Relaxed structures: CsBrF6

A uniaxial stress strained CsBrF6 along [0001]. Positive strain is tensile. The atoms and the rest of the lattice relaxed, so that the only stress is the imposed one.

CsBrF6 (R-3), relaxed in PBEsol (Quantum ESPRESSO):
{"group": "R-3", "cell": {"a": 7.961, "c": 7.991}, "sites": [["Br", "3a", 0, 0, 0], ["Cs", "3b", 0, 0, 0.5], ["F", "18f", 0.0662, 0.8507, 0.1383]]}

CsBrF6 (R-3), relaxed in PBE+D3(BJ) (VASP):
{"group": "R-3", "cell": {"a": 7.975, "c": 8.098}, "sites": [["Br", "3a", 0, 0, 0], ["Cs", "3b", 0, 0, 0.5], ["F", "18f", 0.061, 0.8447, 0.1378]]}

CsBrF6 (R-3), -0.75% uniaxial strain along [0001], relaxed in PBEsol (Quantum ESPRESSO):
{"group": "R-3", "cell": {"a": 7.983, "c": 7.932}, "sites": [["Br", "3a", 0, 0, 0], ["Cs", "3b", 0, 0, 0.5], ["F", "18f", 0.0689, 0.8533, 0.1393]]}

CsBrF6 (R-3), -0.75% uniaxial strain along [0001], relaxed in PBE+D3(BJ) (VASP):
{"group": "R-3", "cell": {"a": 7.972, "c": 8.042}, "sites": [["Br", "3a", 0, 0, 0], ["Cs", "3b", 0, 0, 0.5], ["F", "18f", 0.0573, 0.8419, 0.1386]]}

CsBrF6 (R-3), -1.5% uniaxial strain along [0001], relaxed in PBEsol (Quantum ESPRESSO):
{"group": "R-3", "cell": {"a": 7.993, "c": 7.872}, "sites": [["Br", "3a", 0, 0, 0], ["Cs", "3b", 0, 0, 0.5], ["F", "18f", 0.0689, 0.8535, 0.1402]]}

CsBrF6 (R-3), -1.5% uniaxial strain along [0001], relaxed in PBE+D3(BJ) (VASP):
{"group": "R-3", "cell": {"a": 7.977, "c": 7.981}, "sites": [["Br", "3a", 0, 0, 0], ["Cs", "3b", 0, 0, 0.5], ["F", "18f", 0.0571, 0.8418, 0.1395]]}

CsBrF6 (R-3), -2.25% uniaxial strain along [0001], relaxed in PBEsol (Quantum ESPRESSO):
{"group": "R-3", "cell": {"a": 8.002, "c": 7.812}, "sites": [["Br", "3a", 0, 0, 0], ["Cs", "3b", 0, 0, 0.5], ["F", "18f", 0.0691, 0.8538, 0.1411]]}

CsBrF6 (R-3), -2.25% uniaxial strain along [0001], relaxed in PBE+D3(BJ) (VASP):
{"group": "R-3", "cell": {"a": 7.987, "c": 7.92}, "sites": [["Br", "3a", 0, 0, 0], ["Cs", "3b", 0, 0, 0.5], ["F", "18f", 0.0577, 0.8424, 0.1404]]}

CsBrF6 (R-3), -2.25% uniaxial strain along [0001], other dimensions held, relaxed in PBEsol (Quantum ESPRESSO):
{"group": "R-3", "cell": {"a": 7.964, "c": 7.812}, "sites": [["Br", "3a", 0, 0, 0], ["Cs", "3b", 0, 0, 0.5], ["F", "18f", 0.0646, 0.8493, 0.1411]]}

CsBrF6 (R-3), -2.25% uniaxial strain along [0001], other dimensions held, relaxed in PBE+D3(BJ) (VASP):
{"group": "R-3", "cell": {"a": 7.96, "c": 7.92}, "sites": [["Br", "3a", 0, 0, 0], ["Cs", "3b", 0, 0, 0.5], ["F", "18f", 0.0548, 0.8395, 0.1404]]}
